Relaxed structures: La2ScAlO6

In La2ScAlO6, a fraction x of the La atoms was replaced by Y. Every composition used one cell of 10 atoms with 2 of these sites, and the atoms and the lattice relaxed.

La2ScAlO6 (R-3), relaxed in PBE (VASP):
{"group": "R-3", "cell": {"a": 5.615, "c": 13.534}, "sites": [["Al", "3a", 0, 0, 0], ["La", "6c", 0, 0, 0.2477], ["O", "18f", 0.0164, 0.5786, 0.7478], ["Sc", "3b", 0, 0, 0.5]]}

La2ScAlO6 (R-3), relaxed in vdW-DF-C09 (SIESTA):
{"group": "R-3", "cell": {"a": 5.566, "c": 13.393}, "sites": [["Al", "3a", 0, 0, 0], ["La", "6c", 0, 0, 0.2485], ["O", "18f", 0.0145, 0.571, 0.7478], ["Sc", "3b", 0, 0, 0.5]]}

LaYScAlO6 (R3), relaxed in vdW-DF-C09 (SIESTA):
{"group": "R3", "cell": {"a": 5.521, "c": 13.263}, "sites": [["Al", "3a", 0, 0, 0.9989], ["La", "3a", 0, 0, 0.7496], ["O", "9b", 0.0227, 0.5814, 0.7529], ["O", "9b", 0.0812, 0.3489, 0.5867], ["Sc", "3a", 0, 0, 0.4997], ["Y", "3a", 0, 0, 0.2329]]}

Y2ScAlO6 (R-3), relaxed in PBE (VASP):
{"group": "R-3", "cell": {"a": 5.52, "c": 13.238}, "sites": [["Al", "3a", 0, 0, 0], ["O", "18f", 0.0258, 0.6108, 0.7515], ["Sc", "3b", 0, 0, 0.5], ["Y", "6c", 0, 0, 0.2323]]}

Y2ScAlO6 (R-3), relaxed in vdW-DF-C09 (SIESTA):
{"group": "R-3", "cell": {"a": 5.472, "c": 13.009}, "sites": [["Al", "3a", 0, 0, 0], ["O", "18f", 0.0218, 0.6063, 0.7506], ["Sc", "3b", 0, 0, 0.5], ["Y", "6c", 0, 0, 0.2381]]}
